Relaxed structures: ZnGa3

In ZnGa3, every Zn atom was replaced by Li, Cu or Cd. Each began in the structure of ZnGa3, and the atoms and the lattice relaxed within its symmetry.

ZnGa3 (Cmmm), unstable to distortion according to a learned potential, relaxed in PBEsol (GPAW):
{"group": "Cmmm", "cell": {"a": 5.791, "b": 8.284, "c": 2.816}, "sites": [["Ga", "2b", 0, 0.5, 0], ["Ga", "4f", 0.25, 0.25, 0.5], ["Zn", "2a", 0, 0, 0]]}

ZnGa3 (Cmmm), unstable to distortion according to a learned potential, relaxed in r2SCAN (VASP):
{"group": "Cmmm", "cell": {"a": 5.81, "b": 8.287, "c": 2.808}, "sites": [["Ga", "2b", 0, 0.5, 0], ["Ga", "4f", 0.25, 0.25, 0.5], ["Zn", "2a", 0, 0, 0]]}

LiGa3 (Cmmm), unstable to distortion according to a learned potential, relaxed in PBEsol (GPAW):
{"group": "Cmmm", "cell": {"a": 5.566, "b": 8.272, "c": 2.876}, "sites": [["Ga", "2b", 0, 0.5, 0], ["Ga", "4f", 0.25, 0.25, 0.5], ["Li", "2a", 0, 0, 0]]}

LiGa3 (Cmmm), unstable to distortion according to a learned potential, relaxed in r2SCAN (VASP):
{"group": "Cmmm", "cell": {"a": 5.488, "b": 8.263, "c": 2.899}, "sites": [["Ga", "2b", 0, 0.5, 0], ["Ga", "4f", 0.25, 0.25, 0.5], ["Li", "2a", 0, 0, 0]]}

CuGa3 (Cmmm), unstable to distortion according to a learned potential, relaxed in PBEsol (GPAW):
{"group": "Cmmm", "cell": {"a": 5.228, "b": 7.637, "c": 3.124}, "sites": [["Cu", "2a", 0, 0, 0], ["Ga", "2b", 0, 0.5, 0], ["Ga", "4f", 0.25, 0.25, 0.5]]}

CuGa3 (Cmmm), unstable to distortion according to a learned potential, relaxed in r2SCAN (VASP) (doubtful: it relaxed to a cell whose proportions differ from the given one's by over 8%):
{"group": "Cmmm", "cell": {"a": 4.976, "b": 7.623, "c": 3.338}, "sites": [["Cu", "2a", 0, 0, 0], ["Ga", "2b", 0, 0.5, 0], ["Ga", "4f", 0.25, 0.25, 0.5]]}

LiGa3 (Cmmm), held on the lattice of ZnGa3, relaxed in PBEsol (GPAW):
{"group": "Cmmm", "cell": {"a": 5.79, "b": 8.287, "c": 2.816}, "sites": [["Ga", "2b", 0, 0.5, 0], ["Ga", "4f", 0.25, 0.25, 0.5], ["Li", "2a", 0, 0, 0]]}

LiGa3 (Cmmm), held on the lattice of ZnGa3, relaxed in r2SCAN (VASP):
{"group": "Cmmm", "cell": {"a": 5.812, "b": 8.282, "c": 2.808}, "sites": [["Ga", "2b", 0, 0.5, 0], ["Ga", "4f", 0.25, 0.25, 0.5], ["Li", "2a", 0, 0, 0]]}
